Relaxed structures: Pb5SSe2Te2

In Pb5SSe2Te2, every Pb atom was replaced by Ge or Sn. Each began in the structure of Pb5SSe2Te2, and the atoms and the lattice relaxed within its symmetry.

Pb5SSe2Te2 (I4mm), relaxed in rev-vdW-DF2 (VASP):
{"group": "I4mm", "cell": {"a": 4.44, "c": 31.458}, "sites": [["Pb", "2a", 0, 0, 0.0044], ["Pb", "2a", 0, 0, 0.2066], ["Pb", "2a", 0, 0, 0.3944], ["Pb", "2a", 0, 0, 0.5992], ["Pb", "2a", 0, 0, 0.804], ["S", "2a", 0, 0, 0.2991], ["Se", "2a", 0, 0, 0.0998], ["Se", "2a", 0, 0, 0.8979], ["Te", "2a", 0, 0, 0.4953], ["Te", "2a", 0, 0, 0.6993]]}

Pb5SSe2Te2 (I4mm), relaxed in r2SCAN+SOC (our DFT code):
{"group": "I4mm", "cell": {"a": 4.439, "c": 32.096}, "sites": [["Pb", "2a", 0, 0, 0.0072], ["Pb", "2a", 0, 0, 0.2122], ["Pb", "2a", 0, 0, 0.3964], ["Pb", "2a", 0, 0, 0.6005], ["Pb", "2a", 0, 0, 0.8053], ["S", "2a", 0, 0, 0.2989], ["Se", "2a", 0, 0, 0.0967], ["Se", "2a", 0, 0, 0.8935], ["Te", "2a", 0, 0, 0.4931], ["Te", "2a", 0, 0, 0.6963]]}

Pb5SSe2Te2 (I4mm), relaxed in TM (VASP):
{"group": "I4mm", "cell": {"a": 4.416, "c": 31.271}, "sites": [["Pb", "2a", 0, 0, 0.0047], ["Pb", "2a", 0, 0, 0.2061], ["Pb", "2a", 0, 0, 0.3941], ["Pb", "2a", 0, 0, 0.599], ["Pb", "2a", 0, 0, 0.8041], ["S", "2a", 0, 0, 0.2989], ["Se", "2a", 0, 0, 0.1002], ["Se", "2a", 0, 0, 0.8984], ["Te", "2a", 0, 0, 0.4953], ["Te", "2a", 0, 0, 0.6993]]}

Pb5SSe2Te2 (I4mm), relaxed in CAM-B3LYP+SOC (our DFT code):
{"group": "I4mm", "cell": {"a": 4.488, "c": 32.939}, "sites": [["Pb", "2a", 0, 0, 0.0085], ["Pb", "2a", 0, 0, 0.2144], ["Pb", "2a", 0, 0, 0.3993], ["Pb", "2a", 0, 0, 0.6039], ["Pb", "2a", 0, 0, 0.8067], ["S", "2a", 0, 0, 0.2968], ["Se", "2a", 0, 0, 0.094], ["Se", "2a", 0, 0, 0.8906], ["Te", "2a", 0, 0, 0.4908], ["Te", "2a", 0, 0, 0.6949]]}

Ge5SSe2Te2 (I4mm), unstable to distortion according to a learned potential, relaxed in PBEsol (our DFT code):
{"group": "I4mm", "cell": {"a": 4.02, "c": 28.778}, "sites": [["Ge", "2a", 0, 0, 0.0068], ["Ge", "2a", 0, 0, 0.2128], ["Ge", "2a", 0, 0, 0.3966], ["Ge", "2a", 0, 0, 0.6003], ["Ge", "2a", 0, 0, 0.805], ["S", "2a", 0, 0, 0.298], ["Se", "2a", 0, 0, 0.0959], ["Se", "2a", 0, 0, 0.8941], ["Te", "2a", 0, 0, 0.4938], ["Te", "2a", 0, 0, 0.6969]]}

Ge5SSe2Te2 (I4mm), unstable to distortion according to a learned potential, relaxed in r2SCAN (our DFT code):
{"group": "I4mm", "cell": {"a": 4.076, "c": 29.376}, "sites": [["Ge", "2a", 0, 0, 0.0081], ["Ge", "2a", 0, 0, 0.2137], ["Ge", "2a", 0, 0, 0.399], ["Ge", "2a", 0, 0, 0.6025], ["Ge", "2a", 0, 0, 0.8059], ["S", "2a", 0, 0, 0.2958], ["Se", "2a", 0, 0, 0.0944], ["Se", "2a", 0, 0, 0.8918], ["Te", "2a", 0, 0, 0.4929], ["Te", "2a", 0, 0, 0.696]]}

Ge5SSe2Te2 (I4mm), unstable to distortion according to a learned potential, relaxed in rev-vdW-DF2 (VASP):
{"group": "I4mm", "cell": {"a": 4.083, "c": 29.287}, "sites": [["Ge", "2a", 0, 0, 0.0071], ["Ge", "2a", 0, 0, 0.2127], ["Ge", "2a", 0, 0, 0.3971], ["Ge", "2a", 0, 0, 0.6008], ["Ge", "2a", 0, 0, 0.8052], ["S", "2a", 0, 0, 0.2975], ["Se", "2a", 0, 0, 0.0959], ["Se", "2a", 0, 0, 0.8937], ["Te", "2a", 0, 0, 0.4934], ["Te", "2a", 0, 0, 0.6966]]}

Ge5SSe2Te2 (I4mm), unstable to distortion according to a learned potential, relaxed in r2SCAN+SOC (our DFT code):
{"group": "I4mm", "cell": {"a": 4.077, "c": 29.397}, "sites": [["Ge", "2a", 0, 0, 0.0081], ["Ge", "2a", 0, 0, 0.2138], ["Ge", "2a", 0, 0, 0.399], ["Ge", "2a", 0, 0, 0.6026], ["Ge", "2a", 0, 0, 0.8059], ["S", "2a", 0, 0, 0.2958], ["Se", "2a", 0, 0, 0.0943], ["Se", "2a", 0, 0, 0.8918], ["Te", "2a", 0, 0, 0.4928], ["Te", "2a", 0, 0, 0.696]]}

Ge5SSe2Te2 (I4mm), unstable to distortion according to a learned potential, relaxed in CAM-B3LYP+SOC (our DFT code):
{"group": "I4mm", "cell": {"a": 4.168, "c": 30.081}, "sites": [["Ge", "2a", 0, 0, 0.0095], ["Ge", "2a", 0, 0, 0.2145], ["Ge", "2a", 0, 0, 0.401], ["Ge", "2a", 0, 0, 0.6052], ["Ge", "2a", 0, 0, 0.8074], ["S", "2a", 0, 0, 0.2937], ["Se", "2a", 0, 0, 0.0931], ["Se", "2a", 0, 0, 0.89], ["Te", "2a", 0, 0, 0.4909], ["Te", "2a", 0, 0, 0.6946]]}

Sn5SSe2Te2 (I4mm), unstable to distortion according to a learned potential, relaxed in PBEsol (our DFT code):
{"group": "I4mm", "cell": {"a": 4.287, "c": 30.498}, "sites": [["S", "2a", 0, 0, 0.2985], ["Se", "2a", 0, 0, 0.0979], ["Se", "2a", 0, 0, 0.8966], ["Sn", "2a", 0, 0, 0.0052], ["Sn", "2a", 0, 0, 0.2093], ["Sn", "2a", 0, 0, 0.395], ["Sn", "2a", 0, 0, 0.5993], ["Sn", "2a", 0, 0, 0.8043], ["Te", "2a", 0, 0, 0.495], ["Te", "2a", 0, 0, 0.6988]]}

Sn5SSe2Te2 (I4mm), unstable to distortion according to a learned potential, relaxed in r2SCAN (our DFT code):
{"group": "I4mm", "cell": {"a": 4.344, "c": 31.228}, "sites": [["S", "2a", 0, 0, 0.2976], ["Se", "2a", 0, 0, 0.0955], ["Se", "2a", 0, 0, 0.8936], ["Sn", "2a", 0, 0, 0.0067], ["Sn", "2a", 0, 0, 0.2122], ["Sn", "2a", 0, 0, 0.3972], ["Sn", "2a", 0, 0, 0.6008], ["Sn", "2a", 0, 0, 0.8052], ["Te", "2a", 0, 0, 0.494], ["Te", "2a", 0, 0, 0.6972]]}

Sn5SSe2Te2 (I4mm), unstable to distortion according to a learned potential, relaxed in rev-vdW-DF2 (VASP):
{"group": "I4mm", "cell": {"a": 4.338, "c": 30.896}, "sites": [["S", "2a", 0, 0, 0.2984], ["Se", "2a", 0, 0, 0.0978], ["Se", "2a", 0, 0, 0.8961], ["Sn", "2a", 0, 0, 0.0056], ["Sn", "2a", 0, 0, 0.2096], ["Sn", "2a", 0, 0, 0.3953], ["Sn", "2a", 0, 0, 0.5995], ["Sn", "2a", 0, 0, 0.8045], ["Te", "2a", 0, 0, 0.4948], ["Te", "2a", 0, 0, 0.6984]]}

Sn5SSe2Te2 (I4mm), unstable to distortion according to a learned potential, relaxed in r2SCAN+SOC (our DFT code):
{"group": "I4mm", "cell": {"a": 4.344, "c": 31.241}, "sites": [["S", "2a", 0, 0, 0.2976], ["Se", "2a", 0, 0, 0.0954], ["Se", "2a", 0, 0, 0.8935], ["Sn", "2a", 0, 0, 0.0068], ["Sn", "2a", 0, 0, 0.2124], ["Sn", "2a", 0, 0, 0.3972], ["Sn", "2a", 0, 0, 0.6008], ["Sn", "2a", 0, 0, 0.8053], ["Te", "2a", 0, 0, 0.4939], ["Te", "2a", 0, 0, 0.6971]]}

Sn5SSe2Te2 (I4mm), unstable to distortion according to a learned potential, relaxed in CAM-B3LYP+SOC (our DFT code):
{"group": "I4mm", "cell": {"a": 4.431, "c": 32.053}, "sites": [["S", "2a", 0, 0, 0.2952], ["Se", "2a", 0, 0, 0.094], ["Se", "2a", 0, 0, 0.8907], ["Sn", "2a", 0, 0, 0.0088], ["Sn", "2a", 0, 0, 0.2137], ["Sn", "2a", 0, 0, 0.4001], ["Sn", "2a", 0, 0, 0.6044], ["Sn", "2a", 0, 0, 0.8068], ["Te", "2a", 0, 0, 0.4913], ["Te", "2a", 0, 0, 0.695]]}

Sn5SSe2Te2 (I4mm), held on the lattice of Pb5SSe2Te2, relaxed in HSE06 (our DFT code):
{"group": "I4mm", "cell": {"a": 4.443, "c": 31.872}, "sites": [["S", "2a", 0, 0, 0.2967], ["Se", "2a", 0, 0, 0.094], ["Se", "2a", 0, 0, 0.8919], ["Sn", "2a", 0, 0, 0.0075], ["Sn", "2a", 0, 0, 0.2138], ["Sn", "2a", 0, 0, 0.3985], ["Sn", "2a", 0, 0, 0.6021], ["Sn", "2a", 0, 0, 0.8059], ["Te", "2a", 0, 0, 0.4932], ["Te", "2a", 0, 0, 0.6965]]}

Sn5SSe2Te2 (I4mm), held on the lattice of Pb5SSe2Te2, relaxed in PBEsol (our DFT code):
{"group": "I4mm", "cell": {"a": 4.394, "c": 31.206}, "sites": [["S", "2a", 0, 0, 0.2982], ["Se", "2a", 0, 0, 0.0956], ["Se", "2a", 0, 0, 0.894], ["Sn", "2a", 0, 0, 0.0063], ["Sn", "2a", 0, 0, 0.2122], ["Sn", "2a", 0, 0, 0.3964], ["Sn", "2a", 0, 0, 0.6002], ["Sn", "2a", 0, 0, 0.8052], ["Te", "2a", 0, 0, 0.4943], ["Te", "2a", 0, 0, 0.6977]]}

Sn5SSe2Te2 (I4mm), held on the lattice of Pb5SSe2Te2, relaxed in r2SCAN (our DFT code):
{"group": "I4mm", "cell": {"a": 4.45, "c": 31.903}, "sites": [["S", "2a", 0, 0, 0.2965], ["Se", "2a", 0, 0, 0.0941], ["Se", "2a", 0, 0, 0.8918], ["Sn", "2a", 0, 0, 0.0077], ["Sn", "2a", 0, 0, 0.2136], ["Sn", "2a", 0, 0, 0.3986], ["Sn", "2a", 0, 0, 0.6023], ["Sn", "2a", 0, 0, 0.806], ["Te", "2a", 0, 0, 0.4931], ["Te", "2a", 0, 0, 0.6964]]}

Sn5SSe2Te2 (I4mm), held on the lattice of Pb5SSe2Te2, relaxed in rev-vdW-DF2 (VASP):
{"group": "I4mm", "cell": {"a": 4.44, "c": 31.448}, "sites": [["S", "2a", 0, 0, 0.2979], ["Se", "2a", 0, 0, 0.096], ["Se", "2a", 0, 0, 0.8942], ["Sn", "2a", 0, 0, 0.0063], ["Sn", "2a", 0, 0, 0.2117], ["Sn", "2a", 0, 0, 0.3966], ["Sn", "2a", 0, 0, 0.6005], ["Sn", "2a", 0, 0, 0.8052], ["Te", "2a", 0, 0, 0.4941], ["Te", "2a", 0, 0, 0.6976]]}

Sn5SSe2Te2 (I4mm), held on the lattice of Pb5SSe2Te2, relaxed in r2SCAN+SOC (our DFT code):
{"group": "I4mm", "cell": {"a": 4.439, "c": 32.1}, "sites": [["S", "2a", 0, 0, 0.2965], ["Se", "2a", 0, 0, 0.0938], ["Se", "2a", 0, 0, 0.8913], ["Sn", "2a", 0, 0, 0.0079], ["Sn", "2a", 0, 0, 0.2142], ["Sn", "2a", 0, 0, 0.3988], ["Sn", "2a", 0, 0, 0.6025], ["Sn", "2a", 0, 0, 0.8062], ["Te", "2a", 0, 0, 0.4927], ["Te", "2a", 0, 0, 0.6961]]}

Sn5SSe2Te2 (I4mm), held on the lattice of Pb5SSe2Te2, relaxed in CAM-B3LYP+SOC (our DFT code):
{"group": "I4mm", "cell": {"a": 4.489, "c": 32.905}, "sites": [["S", "2a", 0, 0, 0.2946], ["Se", "2a", 0, 0, 0.0928], ["Se", "2a", 0, 0, 0.8891], ["Sn", "2a", 0, 0, 0.0098], ["Sn", "2a", 0, 0, 0.2152], ["Sn", "2a", 0, 0, 0.401], ["Sn", "2a", 0, 0, 0.6057], ["Sn", "2a", 0, 0, 0.8073], ["Te", "2a", 0, 0, 0.4903], ["Te", "2a", 0, 0, 0.6943]]}
